Relaxed structures: PtPd

In PtPd, every Pd atom was replaced by Ni, Ag or Au. Each began in the structure of PtPd, and the atoms and the lattice relaxed within its symmetry.

PtPd (R-3m), relaxed in r2SCAN+rVV10 (our DFT code):
{"group": "R-3m", "cell": {"a": 2.753, "c": 13.59}, "sites": [["Pd", "3a", 0, 0, 0], ["Pt", "3b", 0, 0, 0.5]]}

PtPd (R-3m), relaxed in HISS (our DFT code):
{"group": "R-3m", "cell": {"a": 2.744, "c": 13.669}, "sites": [["Pd", "3a", 0, 0, 0], ["Pt", "3b", 0, 0, 0.5]]}

PtPd (R-3m), relaxed in HSE06 (our DFT code):
{"group": "R-3m", "cell": {"a": 2.753, "c": 13.664}, "sites": [["Pd", "3a", 0, 0, 0], ["Pt", "3b", 0, 0, 0.5]]}

PtPd (R-3m), relaxed in optB88-vdW (CP2K):
{"group": "R-3m", "cell": {"a": 2.796, "c": 13.792}, "sites": [["Pd", "3a", 0, 0, 0], ["Pt", "3b", 0, 0, 0.5]]}

PtAg (R-3m), relaxed in r2SCAN+rVV10 (our DFT code):
{"group": "R-3m", "cell": {"a": 2.782, "c": 14.13}, "sites": [["Ag", "3a", 0, 0, 0], ["Pt", "3b", 0, 0, 0.5]]}

PtAg (R-3m), relaxed in HISS (our DFT code):
{"group": "R-3m", "cell": {"a": 2.78, "c": 14.317}, "sites": [["Ag", "3a", 0, 0, 0], ["Pt", "3b", 0, 0, 0.5]]}

PtAg (R-3m), relaxed in HSE06 (our DFT code):
{"group": "R-3m", "cell": {"a": 2.788, "c": 14.307}, "sites": [["Ag", "3a", 0, 0, 0], ["Pt", "3b", 0, 0, 0.5]]}

PtAu (R-3m), relaxed in r2SCAN+rVV10 (our DFT code):
{"group": "R-3m", "cell": {"a": 2.816, "c": 14.035}, "sites": [["Au", "3a", 0, 0, 0], ["Pt", "3b", 0, 0, 0.5]]}

PtAu (R-3m), relaxed in HISS (our DFT code):
{"group": "R-3m", "cell": {"a": 2.805, "c": 14.227}, "sites": [["Au", "3a", 0, 0, 0], ["Pt", "3b", 0, 0, 0.5]]}

PtAu (R-3m), relaxed in HSE06 (our DFT code):
{"group": "R-3m", "cell": {"a": 2.817, "c": 14.18}, "sites": [["Au", "3a", 0, 0, 0], ["Pt", "3b", 0, 0, 0.5]]}

PtAu (R-3m), relaxed in optB88-vdW (CP2K):
{"group": "R-3m", "cell": {"a": 2.858, "c": 14.212}, "sites": [["Au", "3a", 0, 0, 0], ["Pt", "3b", 0, 0, 0.5]]}

PtAg (R-3m), held on the lattice of PtPd, relaxed in r2SCAN (our DFT code):
{"group": "R-3m", "cell": {"a": 2.764, "c": 13.658}, "sites": [["Ag", "3a", 0, 0, 0], ["Pt", "3b", 0, 0, 0.5]]}

PtAg (R-3m), held on the lattice of PtPd, relaxed in PBEsol (our DFT code):
{"group": "R-3m", "cell": {"a": 2.749, "c": 13.519}, "sites": [["Ag", "3a", 0, 0, 0], ["Pt", "3b", 0, 0, 0.5]]}

PtAg (R-3m), held on the lattice of PtPd, relaxed in r2SCAN+rVV10 (our DFT code):
{"group": "R-3m", "cell": {"a": 2.753, "c": 13.59}, "sites": [["Ag", "3a", 0, 0, 0], ["Pt", "3b", 0, 0, 0.5]]}

PtAg (R-3m), held on the lattice of PtPd, relaxed in HISS (our DFT code):
{"group": "R-3m", "cell": {"a": 2.744, "c": 13.669}, "sites": [["Ag", "3a", 0, 0, 0], ["Pt", "3b", 0, 0, 0.5]]}

PtAg (R-3m), held on the lattice of PtPd, relaxed in HSE06 (our DFT code):
{"group": "R-3m", "cell": {"a": 2.753, "c": 13.662}, "sites": [["Ag", "3a", 0, 0, 0], ["Pt", "3b", 0, 0, 0.5]]}
